Relaxed structures from a DFT study of Be on W's site in WS2 (P63/mmc)

They can include metastable forms and reference structures, such as a clean host or a free molecule. Learned potentials proposed many of the starting structures, and made any amorphous part.

A periodic cell (BeS36W17, charge -4), relaxed in r2SCAN+rVV10:
54
Lattice="9.5115 0 0 4.7557 8.2372 0 0 0 12.4942" pbc="T T T"
S 7.767 0.821 1.378
S 4.691 0.89 1.548
S 3.114 3.623 1.646
S 6.324 3.684 1.586
S 4.775 6.373 1.595
S 7.915 6.396 1.607
S 11.049 6.354 1.56
S 1.517 0.911 1.701
S 9.474 3.595 1.696
Be 9.219 1.629 2.498
W 6.266 1.818 3.075
W 12.645 7.259 3.077
W 3.204 1.776 3.21
W 4.729 4.552 3.16
W 7.896 4.599 3.187
W 11.068 4.61 3.207
W 6.355 7.275 3.196
W 9.509 7.315 3.155
S 8.185 1.065 4.335
S 4.822 0.895 4.745
S 3.142 3.64 4.732
S 6.329 3.626 4.691
S 4.721 6.403 4.697
S 7.942 6.407 4.734
S 11.121 6.463 4.733
S 1.648 0.85 4.768
S 9.491 3.724 4.757
S 3.162 1.827 7.802
S 6.336 1.824 7.799
S 9.501 1.831 7.802
S 4.75 4.579 7.797
S 7.915 4.57 7.8
S 11.087 4.574 7.796
S 6.334 7.317 7.805
S 9.506 7.32 7.803
S 12.672 7.326 7.801
W 1.582 0.917 9.365
W 4.754 0.92 9.37
W 7.919 0.919 9.375
W 3.165 3.668 9.37
W 6.332 3.653 9.369
W 9.505 3.666 9.369
W 4.749 6.41 9.37
W 7.923 6.4 9.371
W 11.093 6.401 9.369
S 3.159 1.829 10.934
S 6.333 1.828 10.942
S 9.507 1.83 10.936
S 4.75 4.576 10.939
S 7.912 4.569 10.938
S 11.088 4.573 10.939
S 6.335 7.322 10.934
S 9.507 7.32 10.936
S 12.674 7.318 10.936

A periodic cell (BeS36W17, charge -4), relaxed in r2SCAN+rVV10:
54
Lattice="9.5115 0 0 4.7557 8.2372 0 0 0 12.4942" pbc="T T T"
S 7.818 0.823 1.501
S 4.677 0.855 1.589
S 6.3 3.633 1.595
S 9.483 3.646 1.594
S 7.882 6.396 1.634
S 11.05 6.358 1.563
S 3.125 3.568 1.66
S 4.78 6.359 1.651
S 1.397 0.943 1.886
Be 9.078 1.917 2.797
W 6.259 1.771 3.117
W 12.619 7.207 3.132
W 4.723 4.511 3.185
W 7.897 4.544 3.152
W 11.072 4.586 3.172
W 9.499 7.269 3.18
W 3.189 1.738 3.256
W 6.353 7.239 3.265
S 8.082 0.934 4.484
S 9.505 3.537 4.618
S 3.126 3.616 4.745
S 6.339 3.593 4.703
S 4.712 6.346 4.74
S 4.809 0.846 4.776
S 7.959 6.308 4.753
S 11.091 6.385 4.758
S 1.678 0.785 4.872
S 3.168 1.824 7.821
S 6.342 1.82 7.823
S 9.511 1.831 7.829
S 4.758 4.575 7.823
S 7.923 4.567 7.827
S 11.093 4.573 7.824
S 6.339 7.316 7.825
S 9.513 7.318 7.826
S 12.677 7.327 7.825
W 1.593 0.912 9.387
W 4.761 0.917 9.393
W 7.928 0.921 9.398
W 6.342 3.649 9.394
W 3.175 3.663 9.392
W 9.513 3.668 9.398
W 4.756 6.411 9.395
W 7.929 6.405 9.395
W 11.101 6.405 9.395
S 3.167 1.826 10.958
S 6.34 1.821 10.97
S 9.516 1.828 10.96
S 4.757 4.574 10.96
S 7.918 4.571 10.962
S 11.099 4.572 10.96
S 6.339 7.321 10.959
S 9.514 7.32 10.962
S 12.68 7.322 10.961

A periodic cell (BeS36W17, charge -2), relaxed in r2SCAN+rVV10:
54
Lattice="9.5115 0 0 4.7557 8.2372 0 0 0 12.4942" pbc="T T T"
S 1.739 0.8 1.488
S 4.891 0.884 1.55
S 3.232 3.624 1.506
S 9.559 3.737 1.497
S 8.032 6.386 1.503
S 11.197 6.428 1.542
S 6.418 3.595 1.55
S 4.798 6.393 1.553
S 8.25 1.02 1.923
W 3.24 1.774 3.036
W 7.982 4.584 3.049
W 11.147 4.559 3.041
W 6.445 7.242 3.043
W 4.817 4.534 3.085
W 9.579 7.281 3.094
W 6.375 1.803 3.178
W 12.732 7.24 3.18
Be 9.313 1.648 3.726
S 1.599 0.866 4.543
S 3.202 3.604 4.6
S 9.55 3.59 4.555
S 7.995 6.373 4.641
S 4.76 0.875 4.662
S 6.416 3.66 4.658
S 11.124 6.318 4.672
S 4.858 6.359 4.656
S 7.841 0.785 4.868
S 3.177 1.831 7.809
S 6.348 1.833 7.809
S 9.523 1.833 7.808
S 4.763 4.576 7.813
S 7.937 4.578 7.812
S 11.104 4.574 7.81
S 6.351 7.322 7.812
S 9.521 7.323 7.812
S 12.692 7.318 7.811
W 1.6 0.92 9.373
W 4.769 0.923 9.371
W 7.942 0.92 9.366
W 3.183 3.664 9.373
W 6.357 3.667 9.373
W 9.527 3.667 9.373
W 4.771 6.413 9.373
W 7.941 6.412 9.375
W 11.113 6.41 9.372
S 3.178 1.827 10.937
S 6.353 1.828 10.931
S 9.519 1.83 10.932
S 4.766 4.576 10.933
S 7.937 4.575 10.935
S 11.105 4.576 10.936
S 6.351 7.325 10.937
S 9.524 7.324 10.934
S 12.691 7.326 10.933

A periodic cell (BeS36W17, charge -4), relaxed in r2SCAN+rVV10:
54
Lattice="9.5115 0 0 4.7557 8.2372 0 0 0 12.4942" pbc="T T T"
S 1.711 0.836 1.497
S 4.898 0.875 1.508
S 3.224 3.616 1.518
S 9.574 3.708 1.494
S 8.024 6.389 1.515
S 11.194 6.441 1.513
S 6.411 3.599 1.555
S 4.801 6.381 1.562
S 8.254 1.023 1.892
W 3.284 1.754 3.044
W 11.15 4.596 3.042
W 4.807 4.528 3.087
W 7.984 4.579 3.055
W 6.434 7.245 3.061
W 9.587 7.293 3.096
W 6.351 1.789 3.168
W 12.716 7.23 3.175
Be 9.31 1.643 3.695
S 1.592 0.888 4.54
S 9.563 3.568 4.545
S 3.197 3.601 4.601
S 6.412 3.662 4.65
S 7.996 6.373 4.641
S 4.775 0.869 4.699
S 4.856 6.346 4.659
S 11.125 6.333 4.697
S 7.858 0.794 4.857
S 3.18 1.829 7.804
S 6.35 1.829 7.803
S 9.524 1.834 7.806
S 4.767 4.576 7.804
S 7.938 4.58 7.813
S 11.106 4.574 7.811
S 6.344 7.322 7.806
S 9.522 7.325 7.806
S 12.692 7.324 7.8
W 1.602 0.918 9.374
W 4.767 0.921 9.372
W 7.942 0.918 9.367
W 3.19 3.66 9.373
W 6.355 3.66 9.37
W 9.528 3.666 9.378
W 4.763 6.41 9.373
W 7.936 6.42 9.374
W 11.114 6.414 9.372
S 3.18 1.827 10.949
S 6.354 1.825 10.94
S 9.521 1.829 10.941
S 4.771 4.575 10.946
S 7.933 4.578 10.936
S 11.106 4.578 10.941
S 6.345 7.325 10.944
S 9.524 7.326 10.941
S 12.69 7.327 10.94

A periodic cell (BeS76W37, charge -1, atomic moments summing to 0.8 μB), relaxed in r2SCAN+rVV10:
114
Lattice="-11.0967 -8.2372 0 -12.6819 5.4914 0 -6.341 0 -12.4942" pbc="T T T"
S -8.089 0.815 -11.151
S -23.776 -4.586 -10.907
S -20.603 -4.545 -10.925
S -12.718 -1.873 -10.899
S -9.558 -1.877 -10.942
S -25.368 -1.85 -10.875
S -22.203 -1.829 -10.897
S -19.033 -1.795 -10.896
S -15.87 -1.823 -10.877
S -23.825 0.901 -10.89
S -20.631 0.919 -10.908
S -17.444 0.92 -10.898
S -14.273 0.905 -10.903
S -11.151 0.891 -10.943
S -18.993 3.64 -10.931
S -15.831 3.639 -10.897
S -15.865 -7.353 -10.831
S -17.468 -4.568 -10.823
S -14.362 -4.631 -10.796
Be -17.677 -6.552 -10.105
W -11.114 -0.932 -9.37
W -7.931 -0.941 -9.446
W -22.221 1.827 -9.35
W -12.679 1.817 -9.352
W -9.527 1.826 -9.446
W -14.249 -6.5 -9.253
W -25.344 -3.687 -9.327
W -22.187 -3.675 -9.349
W -12.719 -3.685 -9.311
W -19.058 -3.596 -9.31
W -15.919 -3.593 -9.253
W -23.777 -0.922 -9.328
W -20.623 -0.896 -9.34
W -17.449 -0.887 -9.325
W -14.268 -0.913 -9.334
W -19.04 1.842 -9.35
W -15.844 1.82 -9.336
W -17.413 4.508 -9.317
S -7.626 1.085 -8.22
S -20.597 -4.618 -7.806
S -11.109 -4.58 -7.769
S -22.187 -1.843 -7.779
S -19.051 -1.772 -7.761
S -12.683 -1.836 -7.778
S -9.493 -1.799 -7.827
S -20.632 0.934 -7.784
S -17.455 0.945 -7.774
S -14.251 0.912 -7.777
S -11.051 0.909 -7.829
S -15.824 3.618 -7.761
S -12.658 3.634 -7.779
S -19.056 3.684 -7.804
S -15.754 -7.402 -7.739
S -14.317 -4.605 -7.739
S -17.46 -4.435 -7.733
S -25.301 -1.873 -7.746
S -15.854 -1.752 -7.745
S -17.438 -6.405 -4.681
S -14.265 -6.407 -4.68
S -11.095 -6.405 -4.674
S -22.19 -3.659 -4.678
S -19.022 -3.658 -4.678
S -15.853 -3.657 -4.678
S -12.68 -3.659 -4.676
S -9.51 -3.659 -4.675
S -20.608 -0.913 -4.674
S -17.437 -0.914 -4.674
S -14.265 -0.915 -4.674
S -11.093 -0.914 -4.677
S -7.925 -0.911 -4.679
S -4.756 -0.915 -4.681
S -19.023 1.832 -4.675
S -15.852 1.829 -4.676
S -12.679 1.829 -4.679
S -9.506 1.83 -4.68
S -14.267 4.577 -4.679
W -12.682 -7.321 -3.115
W -20.607 -4.575 -3.117
W -17.437 -4.574 -3.118
W -14.267 -4.574 -3.119
W -11.095 -4.574 -3.113
W -7.926 -4.575 -3.114
W -22.192 -1.83 -3.114
W -19.023 -1.829 -3.113
W -15.852 -1.829 -3.113
W -12.68 -1.829 -3.114
W -9.509 -1.829 -3.115
W -6.34 -1.829 -3.116
W -17.438 0.916 -3.114
W -14.265 0.916 -3.115
W -11.094 0.916 -3.116
W -7.924 0.917 -3.115
W -4.755 0.917 -3.121
W -15.852 3.661 -3.119
W -12.679 3.661 -3.121
S -14.271 -6.402 -1.561
S -11.096 -6.406 -1.553
S -22.192 -3.661 -1.554
S -19.022 -3.661 -1.553
S -15.851 -3.661 -1.554
S -12.681 -3.66 -1.553
S -9.511 -3.66 -1.55
S -6.342 -3.66 -1.552
S -17.438 -0.914 -1.551
S -14.265 -0.914 -1.552
S -11.094 -0.913 -1.553
S -7.924 -0.913 -1.554
S -4.754 -0.913 -1.557
S -15.851 1.832 -1.555
S -12.679 1.832 -1.556
S -9.509 1.832 -1.555
S -6.338 1.833 -1.556
S -14.264 4.571 -1.561
S -20.609 -0.914 -1.55

A periodic cell (BeS76W37, charge -2), relaxed in r2SCAN+rVV10:
114
Lattice="-11.0967 -8.2372 0 -12.6819 5.4914 0 -6.341 0 -12.4942" pbc="T T T"
S -15.841 -7.289 -10.889
S -23.759 -4.578 -10.931
S -20.568 -4.607 -10.914
S -17.404 -4.574 -10.89
S -14.244 -4.566 -10.936
S -9.558 -1.866 -10.934
S -25.326 -1.836 -10.942
S -22.164 -1.845 -10.93
S -19.005 -1.816 -10.929
S -15.846 -1.797 -10.943
S -12.703 -1.836 -10.936
S -23.777 0.897 -10.933
S -20.604 0.922 -10.932
S -17.445 0.943 -10.931
S -14.282 0.928 -10.936
S -11.148 0.893 -10.935
S -8.007 0.867 -10.892
S -19.034 3.704 -10.915
S -15.838 3.676 -10.929
W -14.198 -6.398 -9.373
Be -16.787 -6.025 -9.392
W -25.339 -3.654 -9.371
W -22.165 -3.679 -9.37
W -12.676 -3.663 -9.371
W -19.007 -3.639 -9.371
W -15.81 -3.605 -9.372
W -23.753 -0.933 -9.371
W -20.59 -0.908 -9.37
W -17.425 -0.89 -9.371
W -14.276 -0.897 -9.37
W -11.135 -0.936 -9.369
W -8.006 -0.923 -9.366
W -22.207 1.808 -9.369
W -15.854 1.848 -9.37
W -12.705 1.829 -9.369
W -9.554 1.763 -9.366
W -19.031 1.858 -9.37
W -17.42 4.581 -9.371
S -15.847 -7.287 -7.863
S -17.405 -4.582 -7.862
S -20.567 -4.604 -7.824
S -14.247 -4.567 -7.808
S -11.096 -4.595 -7.808
S -9.56 -1.869 -7.802
S -25.328 -1.835 -7.8
S -22.164 -1.844 -7.81
S -19.005 -1.817 -7.812
S -15.847 -1.799 -7.799
S -12.704 -1.837 -7.804
S -20.604 0.921 -7.808
S -17.444 0.943 -7.81
S -14.283 0.928 -7.804
S -11.152 0.892 -7.802
S -8.016 0.862 -7.832
S -19.031 3.704 -7.824
S -15.839 3.677 -7.813
S -12.663 3.66 -7.808
S -17.438 -6.407 -4.69
S -14.267 -6.407 -4.687
S -11.097 -6.406 -4.682
S -22.193 -3.66 -4.684
S -19.022 -3.661 -4.688
S -15.851 -3.663 -4.688
S -12.68 -3.662 -4.683
S -9.512 -3.662 -4.683
S -20.609 -0.915 -4.684
S -17.438 -0.916 -4.686
S -14.266 -0.915 -4.684
S -11.096 -0.915 -4.685
S -7.927 -0.915 -4.689
S -4.755 -0.913 -4.689
S -19.024 1.832 -4.686
S -15.852 1.832 -4.685
S -12.682 1.833 -4.684
S -9.512 1.83 -4.689
S -14.267 4.578 -4.684
W -12.683 -7.321 -3.121
W -20.608 -4.576 -3.124
W -17.438 -4.577 -3.127
W -14.266 -4.577 -3.123
W -11.096 -4.577 -3.119
W -7.926 -4.576 -3.122
W -22.194 -1.83 -3.12
W -19.023 -1.831 -3.123
W -15.852 -1.832 -3.125
W -12.681 -1.831 -3.122
W -9.51 -1.831 -3.123
W -6.34 -1.829 -3.125
W -17.437 0.916 -3.125
W -14.267 0.916 -3.123
W -11.096 0.916 -3.123
W -7.927 0.916 -3.127
W -4.755 0.917 -3.126
W -15.852 3.663 -3.123
W -12.682 3.663 -3.122
S -14.268 -6.408 -1.559
S -11.098 -6.408 -1.556
S -22.193 -3.66 -1.558
S -19.022 -3.662 -1.562
S -15.852 -3.663 -1.563
S -12.682 -3.662 -1.558
S -9.511 -3.661 -1.558
S -6.34 -3.659 -1.562
S -20.608 -0.916 -1.559
S -17.437 -0.915 -1.563
S -14.267 -0.916 -1.562
S -11.096 -0.915 -1.561
S -7.925 -0.913 -1.563
S -4.756 -0.913 -1.562
S -15.853 1.831 -1.562
S -12.682 1.832 -1.561
S -9.511 1.831 -1.563
S -6.341 1.831 -1.564
S -14.269 4.578 -1.558

A periodic cell (BeS76W37), relaxed in r2SCAN+rVV10:
114
Lattice="-11.0967 -8.2372 0 -12.6819 5.4914 0 -6.341 0 -12.4942" pbc="T T T"
S -8.086 0.818 -11.148
S -23.775 -4.582 -10.91
S -20.589 -4.545 -10.921
S -12.721 -1.877 -10.897
S -9.562 -1.881 -10.939
S -25.359 -1.847 -10.875
S -22.195 -1.833 -10.896
S -19.022 -1.8 -10.892
S -15.866 -1.816 -10.876
S -23.827 0.901 -10.887
S -20.628 0.915 -10.913
S -17.445 0.924 -10.898
S -14.275 0.909 -10.901
S -11.155 0.89 -10.945
S -18.993 3.648 -10.93
S -15.832 3.648 -10.893
S -15.846 -7.344 -10.841
S -17.452 -4.556 -10.829
S -14.366 -4.63 -10.779
Be -17.669 -6.548 -10.12
W -11.118 -0.932 -9.368
W -7.941 -0.925 -9.445
W -19.044 1.845 -9.351
W -12.68 1.828 -9.353
W -9.523 1.808 -9.444
W -25.341 -3.679 -9.326
W -22.183 -3.679 -9.349
W -12.717 -3.682 -9.303
W -19.054 -3.6 -9.31
W -23.769 -0.92 -9.326
W -20.614 -0.899 -9.339
W -17.442 -0.885 -9.321
W -14.263 -0.91 -9.33
W -22.214 1.818 -9.349
W -15.849 1.827 -9.333
W -17.419 4.518 -9.321
W -14.232 -6.508 -9.241
W -15.919 -3.573 -9.238
S -7.675 1.059 -8.175
S -20.585 -4.615 -7.804
S -11.102 -4.579 -7.763
S -22.177 -1.846 -7.778
S -19.041 -1.78 -7.757
S -12.68 -1.832 -7.77
S -9.496 -1.804 -7.829
S -20.627 0.933 -7.781
S -17.458 0.95 -7.772
S -14.25 0.923 -7.775
S -11.057 0.908 -7.826
S -15.83 3.633 -7.76
S -12.654 3.636 -7.776
S -19.05 3.692 -7.805
S -15.753 -7.373 -7.74
S -14.316 -4.603 -7.731
S -17.437 -4.436 -7.723
S -25.285 -1.875 -7.736
S -15.847 -1.735 -7.731
S -17.439 -6.405 -4.67
S -14.265 -6.407 -4.671
S -11.094 -6.405 -4.665
S -22.188 -3.659 -4.669
S -19.022 -3.658 -4.666
S -15.853 -3.656 -4.668
S -12.679 -3.659 -4.668
S -9.509 -3.658 -4.666
S -20.607 -0.913 -4.664
S -17.438 -0.914 -4.663
S -14.265 -0.915 -4.665
S -11.092 -0.914 -4.668
S -7.925 -0.91 -4.668
S -4.757 -0.915 -4.67
S -19.023 1.832 -4.665
S -15.853 1.828 -4.667
S -12.678 1.828 -4.67
S -9.505 1.83 -4.67
S -14.266 4.577 -4.67
W -12.682 -7.322 -3.107
W -20.606 -4.576 -3.107
W -17.437 -4.574 -3.108
W -14.266 -4.573 -3.111
W -11.095 -4.574 -3.105
W -7.927 -4.575 -3.103
W -22.191 -1.83 -3.105
W -19.023 -1.829 -3.102
W -15.851 -1.829 -3.104
W -12.679 -1.829 -3.107
W -9.509 -1.829 -3.105
W -6.341 -1.829 -3.105
W -17.438 0.916 -3.103
W -14.265 0.916 -3.107
W -11.092 0.916 -3.107
W -7.924 0.917 -3.104
W -4.756 0.916 -3.112
W -15.852 3.66 -3.11
W -12.678 3.66 -3.112
S -14.27 -6.402 -1.553
S -14.264 4.571 -1.553
S -11.096 -6.406 -1.545
S -22.192 -3.661 -1.546
S -19.022 -3.661 -1.543
S -15.85 -3.661 -1.546
S -12.681 -3.66 -1.545
S -9.511 -3.659 -1.541
S -6.342 -3.66 -1.542
S -20.609 -0.914 -1.54
S -17.437 -0.914 -1.541
S -14.264 -0.914 -1.544
S -11.094 -0.914 -1.544
S -7.924 -0.914 -1.543
S -4.753 -0.913 -1.547
S -15.851 1.832 -1.546
S -12.679 1.833 -1.547
S -9.51 1.832 -1.544
S -6.337 1.833 -1.547

A periodic cell (BeS76W37, charge -1, atomic moments summing to 0.8 μB), relaxed in r2SCAN+rVV10:
114
Lattice="-11.0967 -8.2372 0 -12.6819 5.4914 0 -6.341 0 -12.4942" pbc="T T T"
S -8.078 0.829 -11.148
S -9.557 -1.875 -10.952
S -11.156 0.884 -10.967
S -23.774 -4.583 -10.928
S -20.59 -4.554 -10.927
S -12.721 -1.885 -10.909
S -25.361 -1.847 -10.888
S -22.195 -1.832 -10.919
S -19.027 -1.796 -10.915
S -15.874 -1.833 -10.884
S -23.828 0.898 -10.901
S -20.63 0.922 -10.929
S -17.441 0.921 -10.92
S -14.274 0.899 -10.923
S -18.996 3.645 -10.947
S -15.834 3.647 -10.912
S -15.863 -7.34 -10.827
S -17.468 -4.564 -10.829
S -14.364 -4.631 -10.801
Be -17.682 -6.545 -10.077
W -7.922 -0.94 -9.455
W -9.546 1.8 -9.451
W -22.188 -3.672 -9.366
W -20.617 -0.895 -9.359
W -11.119 -0.928 -9.383
W -22.22 1.824 -9.363
W -19.039 1.84 -9.368
W -15.842 1.821 -9.354
W -12.679 1.82 -9.372
W -14.242 -6.503 -9.262
W -25.341 -3.685 -9.344
W -12.722 -3.692 -9.316
W -19.05 -3.582 -9.321
W -23.769 -0.925 -9.341
W -17.45 -0.887 -9.337
W -14.266 -0.916 -9.347
W -17.421 4.516 -9.324
W -15.91 -3.597 -9.249
S -7.685 1.075 -8.179
S -15.77 -7.4 -7.762
S -20.598 -4.621 -7.828
S -11.102 -4.58 -7.776
S -25.294 -1.879 -7.753
S -22.176 -1.844 -7.795
S -19.048 -1.77 -7.765
S -12.68 -1.838 -7.787
S -9.495 -1.796 -7.845
S -15.851 -1.747 -7.751
S -20.627 0.938 -7.802
S -17.451 0.945 -7.792
S -14.249 0.918 -7.793
S -11.065 0.901 -7.829
S -15.821 3.622 -7.774
S -12.653 3.633 -7.796
S -19.063 3.679 -7.814
S -14.316 -4.608 -7.739
S -17.459 -4.423 -7.724
S -17.439 -6.404 -4.673
S -14.265 -6.406 -4.672
S -11.095 -6.404 -4.663
S -22.189 -3.658 -4.668
S -19.022 -3.657 -4.666
S -15.854 -3.656 -4.67
S -12.679 -3.659 -4.669
S -9.509 -3.66 -4.664
S -20.607 -0.914 -4.661
S -17.439 -0.915 -4.662
S -14.266 -0.916 -4.665
S -11.092 -0.915 -4.669
S -7.926 -0.911 -4.668
S -4.757 -0.915 -4.671
S -19.024 1.83 -4.663
S -15.854 1.828 -4.667
S -12.678 1.829 -4.67
S -9.505 1.83 -4.67
S -14.266 4.578 -4.67
W -12.682 -7.321 -3.105
W -20.605 -4.576 -3.106
W -17.437 -4.574 -3.109
W -14.266 -4.573 -3.111
W -11.095 -4.574 -3.103
W -7.927 -4.575 -3.099
W -22.192 -1.83 -3.102
W -19.024 -1.83 -3.1
W -15.852 -1.829 -3.103
W -12.678 -1.829 -3.106
W -9.509 -1.829 -3.104
W -6.342 -1.829 -3.106
W -17.439 0.915 -3.101
W -14.265 0.916 -3.107
W -11.092 0.915 -3.108
W -7.923 0.917 -3.106
W -4.756 0.917 -3.113
W -15.852 3.661 -3.11
W -12.678 3.66 -3.11
S -14.271 -6.402 -1.552
S -14.265 4.571 -1.551
S -11.097 -6.405 -1.541
S -22.192 -3.662 -1.544
S -19.022 -3.662 -1.541
S -15.85 -3.661 -1.545
S -12.682 -3.66 -1.544
S -9.513 -3.658 -1.538
S -6.342 -3.659 -1.539
S -20.609 -0.915 -1.536
S -17.437 -0.914 -1.539
S -14.264 -0.914 -1.544
S -11.094 -0.913 -1.544
S -7.925 -0.913 -1.542
S -4.754 -0.913 -1.549
S -15.85 1.832 -1.546
S -12.678 1.831 -1.547
S -9.51 1.831 -1.544
S -6.338 1.833 -1.548

A periodic cell (BeS76W37, charge -4), relaxed in r2SCAN+rVV10:
114
Lattice="-11.0967 -8.2372 0 -12.6819 5.4914 0 -6.341 0 -12.4942" pbc="T T T"
S -15.73 -7.41 -11.003
S -23.696 -4.626 -10.955
S -14.228 -4.621 -10.987
S -17.402 -4.52 -11.003
S -25.27 -1.888 -10.991
S -22.123 -1.869 -10.956
S -12.625 -1.861 -10.957
S -18.98 -1.821 -10.977
S -15.799 -1.825 -10.992
S -23.725 0.881 -10.966
S -20.561 0.903 -10.952
S -17.384 0.904 -10.959
S -14.196 0.88 -10.962
S -15.761 3.602 -10.983
S -20.546 -4.646 -10.924
S -9.448 -1.834 -10.934
S -11.004 0.873 -10.934
S -18.999 3.654 -10.926
S -18.711 -7.207 -10.593
W -14.176 -6.46 -9.46
W -15.795 -3.655 -9.459
W -25.291 -3.708 -9.41
W -22.127 -3.697 -9.387
W -12.645 -3.707 -9.416
W -18.992 -3.636 -9.425
W -23.72 -0.961 -9.406
W -11.051 -0.955 -9.371
W -20.549 -0.926 -9.393
W -17.383 -0.933 -9.411
W -14.226 -0.944 -9.403
W -22.159 1.808 -9.39
W -18.968 1.81 -9.39
W -15.776 1.8 -9.4
W -12.617 1.778 -9.388
W -17.339 4.496 -9.433
W -7.902 -0.989 -9.312
W -9.504 1.792 -9.31
Be -17.642 -6.58 -8.798
S -15.85 -7.342 -7.949
S -17.398 -4.656 -7.939
S -14.247 -4.633 -7.892
S -25.314 -1.872 -7.854
S -15.81 -1.87 -7.85
S -20.539 -4.574 -7.823
S -11.065 -4.621 -7.848
S -22.138 -1.856 -7.836
S -12.655 -1.887 -7.841
S -9.501 -1.901 -7.789
S -18.964 -1.839 -7.835
S -20.562 0.895 -7.832
S -17.375 0.888 -7.842
S -14.213 0.875 -7.835
S -11.092 0.862 -7.785
S -18.929 3.627 -7.83
S -15.775 3.624 -7.838
S -12.62 3.623 -7.835
S -7.998 0.808 -7.637
S -17.44 -6.402 -4.696
S -14.271 -6.404 -4.696
S -11.098 -6.401 -4.689
S -22.197 -3.655 -4.689
S -19.028 -3.658 -4.694
S -15.856 -3.66 -4.698
S -12.684 -3.658 -4.692
S -9.515 -3.659 -4.686
S -20.613 -0.913 -4.69
S -17.442 -0.911 -4.694
S -14.269 -0.911 -4.692
S -11.098 -0.914 -4.69
S -7.928 -0.916 -4.689
S -4.757 -0.908 -4.695
S -19.027 1.835 -4.69
S -15.854 1.837 -4.691
S -12.684 1.838 -4.69
S -9.515 1.838 -4.691
S -14.269 4.583 -4.69
W -12.684 -7.315 -3.128
W -20.613 -4.57 -3.124
W -17.44 -4.571 -3.131
W -14.27 -4.573 -3.13
W -11.1 -4.572 -3.123
W -7.929 -4.575 -3.126
W -22.196 -1.827 -3.122
W -19.028 -1.827 -3.128
W -15.856 -1.829 -3.133
W -12.684 -1.829 -3.127
W -9.514 -1.829 -3.124
W -6.341 -1.825 -3.127
W -17.44 0.921 -3.129
W -14.269 0.921 -3.128
W -11.1 0.918 -3.129
W -7.928 0.918 -3.131
W -4.757 0.921 -3.129
W -15.854 3.668 -3.127
W -12.684 3.667 -3.125
S -14.268 -6.402 -1.563
S -11.1 -6.401 -1.557
S -22.196 -3.654 -1.556
S -19.025 -3.656 -1.564
S -15.854 -3.657 -1.565
S -12.685 -3.659 -1.56
S -9.515 -3.659 -1.558
S -6.343 -3.656 -1.563
S -20.612 -0.914 -1.557
S -17.439 -0.91 -1.568
S -14.272 -0.912 -1.567
S -11.1 -0.912 -1.561
S -7.927 -0.911 -1.564
S -4.757 -0.908 -1.562
S -15.854 1.837 -1.565
S -12.684 1.835 -1.562
S -9.514 1.833 -1.566
S -6.343 1.836 -1.567
S -14.27 4.587 -1.559

A periodic cell (BeS76W37, charge -3, atomic moments summing to 0.8 μB), relaxed in r2SCAN+rVV10:
114
Lattice="-11.0967 -8.2372 0 -12.6819 5.4914 0 -6.341 0 -12.4942" pbc="T T T"
S -15.711 -7.432 -11.007
S -23.692 -4.629 -10.956
S -14.239 -4.625 -10.992
S -17.406 -4.495 -10.996
S -25.26 -1.894 -10.987
S -22.124 -1.868 -10.957
S -12.622 -1.863 -10.957
S -18.986 -1.809 -10.978
S -15.797 -1.812 -10.989
S -23.726 0.882 -10.967
S -20.564 0.905 -10.951
S -17.385 0.907 -10.96
S -14.191 0.879 -10.962
S -15.756 3.591 -10.98
S -20.544 -4.645 -10.929
S -9.441 -1.832 -10.927
S -10.997 0.875 -10.925
S -18.996 3.648 -10.93
S -18.698 -7.205 -10.575
W -14.188 -6.483 -9.47
W -15.821 -3.649 -9.465
W -25.286 -3.714 -9.411
W -22.125 -3.697 -9.389
W -12.65 -3.71 -9.42
W -18.992 -3.63 -9.429
W -23.717 -0.956 -9.407
W -11.048 -0.958 -9.371
W -20.554 -0.923 -9.394
W -17.385 -0.925 -9.41
W -14.215 -0.945 -9.403
W -22.159 1.805 -9.389
W -18.968 1.809 -9.389
W -15.775 1.792 -9.4
W -12.615 1.781 -9.388
W -17.341 4.487 -9.433
W -7.886 -0.989 -9.308
W -9.489 1.8 -9.307
Be -17.633 -6.578 -8.773
S -15.839 -7.36 -7.942
S -17.404 -4.634 -7.935
S -14.264 -4.644 -7.907
S -25.313 -1.874 -7.863
S -15.809 -1.864 -7.855
S -20.539 -4.574 -7.82
S -11.071 -4.62 -7.848
S -22.139 -1.856 -7.837
S -12.653 -1.893 -7.841
S -9.496 -1.902 -7.792
S -18.967 -1.832 -7.836
S -20.564 0.895 -7.831
S -17.375 0.89 -7.839
S -14.208 0.873 -7.835
S -11.086 0.862 -7.791
S -18.926 3.62 -7.823
S -15.77 3.616 -7.841
S -12.617 3.622 -7.834
S -8.001 0.803 -7.628
S -17.439 -6.403 -4.692
S -14.27 -6.404 -4.693
S -11.097 -6.402 -4.688
S -22.195 -3.656 -4.688
S -19.025 -3.658 -4.692
S -15.855 -3.66 -4.694
S -12.684 -3.659 -4.69
S -9.514 -3.659 -4.686
S -20.611 -0.912 -4.689
S -17.44 -0.912 -4.693
S -14.268 -0.912 -4.691
S -11.098 -0.913 -4.688
S -7.927 -0.916 -4.687
S -4.756 -0.909 -4.691
S -19.025 1.835 -4.69
S -15.853 1.837 -4.69
S -12.683 1.837 -4.688
S -9.515 1.837 -4.688
S -14.268 4.582 -4.689
W -12.683 -7.316 -3.128
W -20.611 -4.571 -3.125
W -17.439 -4.572 -3.129
W -14.269 -4.573 -3.128
W -11.099 -4.572 -3.123
W -7.928 -4.574 -3.127
W -22.195 -1.827 -3.124
W -19.026 -1.827 -3.128
W -15.854 -1.829 -3.131
W -12.684 -1.829 -3.126
W -9.512 -1.829 -3.125
W -6.34 -1.826 -3.126
W -17.439 0.92 -3.129
W -14.269 0.92 -3.128
W -11.099 0.919 -3.126
W -7.927 0.918 -3.13
W -4.756 0.92 -3.128
W -15.853 3.667 -3.127
W -12.683 3.667 -3.125
S -14.266 -6.403 -1.563
S -11.098 -6.402 -1.559
S -22.195 -3.655 -1.559
S -19.024 -3.657 -1.565
S -15.854 -3.657 -1.566
S -12.684 -3.658 -1.561
S -9.514 -3.659 -1.56
S -6.342 -3.658 -1.565
S -20.61 -0.914 -1.561
S -17.438 -0.911 -1.568
S -14.27 -0.912 -1.567
S -11.098 -0.912 -1.563
S -7.926 -0.911 -1.565
S -4.755 -0.909 -1.563
S -15.853 1.836 -1.566
S -12.684 1.835 -1.563
S -9.512 1.833 -1.566
S -6.342 1.835 -1.566
S -14.268 4.586 -1.56
